Relaxed structures: Zn2NF

In Zn2NF, a fraction x of the F atoms was replaced by H. Every composition used one cell of 16 atoms with 4 of these sites, and the atoms and the lattice relaxed.

Zn2NF (Fddd), relaxed in HSE06 (VASP):
{"group": "Fddd", "origin": 2, "cell": {"a": 5.871, "b": 5.872, "c": 10.413}, "sites": [["F", "8a", 0.125, 0.125, 0.125], ["N", "8b", 0.125, 0.125, 0.625], ["Zn", "16g", 0.125, 0.125, 0.4219]]}

Zn2NF (started in Fddd), relaxed in PBEsol (Quantum ESPRESSO) (doubtful: it relaxed to a cell whose proportions differ from the given one's by over 8%):
{"group": "I4_1/amd", "origin": 2, "cell": {"a": 4.117, "c": 10.369}, "sites": [["F", "4a", 0, 0.25, 0.875], ["N", "4b", 0, 0.25, 0.375], ["Zn", "8e", 0, 0.25, 0.1724]]}

Zn2NF (Fddd), relaxed in r2SCAN (VASP):
{"group": "Fddd", "origin": 2, "cell": {"a": 5.847, "b": 5.857, "c": 10.35}, "sites": [["F", "8b", 0.125, 0.125, 0.625], ["N", "8a", 0.125, 0.125, 0.125], ["Zn", "16g", 0.125, 0.125, 0.3285]]}

Zn8N4HF3 (C222), unstable to distortion according to a learned potential, relaxed in PBEsol (Quantum ESPRESSO) (doubtful: it relaxed to a cell whose proportions differ from the given one's by over 8%):
{"group": "C222", "cell": {"a": 5.769, "b": 10.32, "c": 5.769}, "sites": [["F", "2c", 0, 0.5, 0.5], ["F", "4k", 0.25, 0.25, 0.7481], ["H", "2a", 0, 0, 0], ["N", "2b", 0, 0.5, 0], ["N", "2d", 0, 0, 0.5], ["N", "4k", 0.25, 0.25, 0.2474], ["Zn", "4g", 0, 0.2971, 0], ["Zn", "4h", 0, 0.2048, 0.5], ["Zn", "8l", 0.2384, 0.0434, 0.2388]]}

Zn8N4HF3 (C222), unstable to distortion according to a learned potential, relaxed in r2SCAN (VASP):
{"group": "C222", "cell": {"a": 5.799, "b": 10.324, "c": 5.798}, "sites": [["F", "2c", 0, 0.5, 0.5], ["F", "4k", 0.25, 0.25, 0.7478], ["H", "2a", 0, 0, 0], ["N", "2b", 0, 0.5, 0], ["N", "2d", 0, 0, 0.5], ["N", "4k", 0.25, 0.25, 0.2473], ["Zn", "4g", 0, 0.2963, 0], ["Zn", "4h", 0, 0.2054, 0.5], ["Zn", "8l", 0.2394, 0.0427, 0.2398]]}

Zn8N4HF3 (C222), unstable to distortion according to a learned potential, relaxed in MS1 (VASP):
{"group": "C222", "cell": {"a": 5.802, "b": 10.542, "c": 5.79}, "sites": [["F", "2c", 0, 0.5, 0.5], ["F", "4k", 0.25, 0.25, 0.7465], ["H", "2a", 0, 0, 0], ["N", "2b", 0, 0.5, 0], ["N", "2d", 0, 0, 0.5], ["N", "4k", 0.25, 0.25, 0.2464], ["Zn", "4g", 0, 0.2991, 0], ["Zn", "4h", 0, 0.2017, 0.5], ["Zn", "8l", 0.2385, 0.044, 0.2385]]}

Zn4N2HF (F222), relaxed in HSE06 (VASP):
{"group": "F222", "cell": {"a": 5.793, "b": 5.794, "c": 10.376}, "sites": [["F", "4c", 0.25, 0.25, 0.25], ["H", "4a", 0, 0, 0], ["N", "4b", 0, 0, 0.5], ["N", "4d", 0.25, 0.25, 0.75], ["Zn", "8g", 0, 0, 0.2952], ["Zn", "8h", 0.25, 0.25, 0.5417]]}

Zn4N2HF (F222), relaxed in PBEsol (Quantum ESPRESSO) (doubtful: it relaxed to a cell whose proportions differ from the given one's by over 8%):
{"group": "F222", "cell": {"a": 5.742, "b": 5.743, "c": 10.31}, "sites": [["F", "4c", 0.25, 0.25, 0.25], ["H", "4a", 0, 0, 0], ["N", "4b", 0, 0, 0.5], ["N", "4d", 0.25, 0.25, 0.75], ["Zn", "8g", 0, 0, 0.2955], ["Zn", "8h", 0.25, 0.25, 0.5413]]}

Zn4N2HF (F222), relaxed in r2SCAN (VASP):
{"group": "F222", "cell": {"a": 5.768, "b": 5.769, "c": 10.334}, "sites": [["F", "4c", 0.25, 0.25, 0.25], ["H", "4a", 0, 0, 0], ["N", "4b", 0, 0, 0.5], ["N", "4d", 0.25, 0.25, 0.75], ["Zn", "8g", 0, 0, 0.2952], ["Zn", "8h", 0.25, 0.25, 0.541]]}

Zn4N2HF (F222), relaxed in MS1 (VASP):
{"group": "F222", "cell": {"a": 5.759, "b": 5.761, "c": 10.57}, "sites": [["F", "4c", 0.25, 0.25, 0.25], ["H", "4a", 0, 0, 0], ["N", "4b", 0, 0, 0.5], ["N", "4d", 0.25, 0.25, 0.75], ["Zn", "8g", 0, 0, 0.2992], ["Zn", "8h", 0.25, 0.25, 0.5431]]}

Zn8N4H3F (C222), unstable to distortion according to a learned potential, relaxed in PBEsol (Quantum ESPRESSO) (doubtful: it relaxed to a cell whose proportions differ from the given one's by over 8%):
{"group": "C222", "cell": {"a": 5.674, "b": 10.22, "c": 5.698}, "sites": [["F", "2d", 0, 0, 0.5], ["H", "2b", 0, 0.5, 0], ["H", "4k", 0.25, 0.25, 0.7199], ["N", "2a", 0, 0, 0], ["N", "2c", 0, 0.5, 0.5], ["N", "4k", 0.25, 0.25, 0.2352], ["Zn", "4g", 0, 0.209, 0], ["Zn", "4h", 0, 0.2874, 0.5], ["Zn", "8l", 0.2365, 0.4596, 0.2376]]}

Zn8N4H3F (C222), unstable to distortion according to a learned potential, relaxed in r2SCAN (VASP):
{"group": "C222", "cell": {"a": 5.697, "b": 10.29, "c": 5.728}, "sites": [["F", "2b", 0, 0.5, 0], ["H", "2d", 0, 0, 0.5], ["H", "4k", 0.25, 0.25, 0.7858], ["N", "2a", 0, 0, 0], ["N", "2c", 0, 0.5, 0.5], ["N", "4k", 0.25, 0.25, 0.2669], ["Zn", "4g", 0, 0.2125, 0], ["Zn", "4h", 0, 0.2912, 0.5], ["Zn", "8l", 0.2375, 0.0406, 0.2616]]}

Zn8N4H3F (C222), unstable to distortion according to a learned potential, relaxed in MS1 (VASP):
{"group": "C222", "cell": {"a": 5.672, "b": 10.534, "c": 5.763}, "sites": [["F", "2b", 0, 0.5, 0], ["H", "2d", 0, 0, 0.5], ["H", "4k", 0.25, 0.25, 0.8108], ["N", "2a", 0, 0, 0], ["N", "2c", 0, 0.5, 0.5], ["N", "4k", 0.25, 0.25, 0.2789], ["Zn", "4g", 0, 0.2071, 0], ["Zn", "4h", 0, 0.2938, 0.5], ["Zn", "8l", 0.2373, 0.0439, 0.2625]]}

Zn2NH (Fddd), relaxed in HSE06 (VASP):
{"group": "Fddd", "origin": 2, "cell": {"a": 5.698, "b": 5.699, "c": 10.264}, "sites": [["H", "8a", 0.125, 0.125, 0.125], ["N", "8b", 0.125, 0.125, 0.625], ["Zn", "16g", 0.125, 0.125, 0.4133]]}

Zn2NH (Fddd), relaxed in PBEsol (Quantum ESPRESSO) (doubtful: it relaxed to a cell whose proportions differ from the given one's by over 8%):
{"group": "Fddd", "origin": 2, "cell": {"a": 5.655, "b": 5.657, "c": 10.105}, "sites": [["H", "8a", 0.125, 0.125, 0.125], ["N", "8b", 0.125, 0.125, 0.625], ["Zn", "16g", 0.125, 0.125, 0.4113]]}

Zn2NH (Fddd), relaxed in r2SCAN (VASP):
{"group": "Fddd", "origin": 2, "cell": {"a": 5.668, "b": 5.671, "c": 10.25}, "sites": [["H", "8b", 0.125, 0.125, 0.625], ["N", "8a", 0.125, 0.125, 0.125], ["Zn", "16g", 0.125, 0.125, 0.3372]]}
